Computed properties of Mn2As5P3 (P1)

Mn2As5P3 was built from MnP4 (P-1) by replacing 62.5% of the P by As in an ordered pattern.

The geometry is from r2SCAN (our DFT code, 500 eV cutoff). Values from the hybrid HSE06 (our DFT code) and PBEsol (our DFT code) follow a separate relaxation.

Computing times, on virtual CPUs of a shared AMD EPYC server
Method | k-points | One run
r2SCAN (our DFT code) | 8×6×7 | 2.9 min on 2 CPUs
r2SCAN (VASP) | 8×6×7 | not given
PBEsol (our DFT code) | 8×6×7 | 4 min on 1 CPU
MS0 (VASP) | 8×6×7 | not given
r2SCAN+rVV10 (our DFT code) | 8×6×7 | 1.7 min on 2 CPUs
r2SCANh (our DFT code) | 3×3×3 | 2.2 min on 1 CPU
HSE06 (our DFT code) | 3×3×3 | 1.9 min on 1 CPU
One run is the wall time to compute the 10-atom cell from scratch, at fixed geometry with those k-points, plus any analysis of its bands, orbitals and charges, which differs between methods. Semilocal runs correct the energies, forces and stresses of r2SCANh (our DFT code) and HSE06 (our DFT code) for a coarse k-mesh, and a single run's time leaves them out.

The properties listed below are for a state with no moment on Mn. The formation energy's elemental references include antiferromagnetic fcc Mn and orthorhombic P. The HSE06 k-mesh is coarse, which can put its gap about 0.05 eV off.

Property | Method and value
Band gap (eV) | r2SCAN gives 0.29, HSE06 gives 1.19, PBEsol gives 0.07
Formation energy (eV/atom) | r2SCAN gives −0.118, HSE06 gives 0.086, PBEsol gives −0.207
Volume per atom (Å³) | r2SCAN gives 16.69, HSE06 gives 16.43, PBEsol gives 16.32
Harmonic-mean electron mass (m_e) | HSE06 gives 0.569

r2SCAN+rVV10 in our DFT code disagrees on the harmonic-mean electron mass, giving 0.950 m_e. BLYP+U in the program VASP disagrees on the volume per atom, giving 19.12 Å³.

At 0 K, r2SCAN finds no imaginary vibration at the zone centre. Its r2SCAN energy of mixing from MnP4 and MnAs4 in the P-1 structure is +48 meV/atom.

The crystal is triclinic (P1). Its primitive cell in fractional coordinates:
a, b, c = 5.371, 6.097, 6.099 Å; α, β, γ = 107.02°, 115.8°, 94.52°
As 0.0574 0.1965 0.5116
As 0.2428 0.8367 0.1127
As 0.7533 0.1675 0.8796
As 0.3013 0.6501 0.4306
As 0.6125 0.6904 0.0465
P 0.9364 0.8037 0.4979
P 0.6889 0.3562 0.5711
P 0.3957 0.299 0.9617
Mn 0.2224 0.2282 0.2136
Mn 0.7893 0.7718 0.7749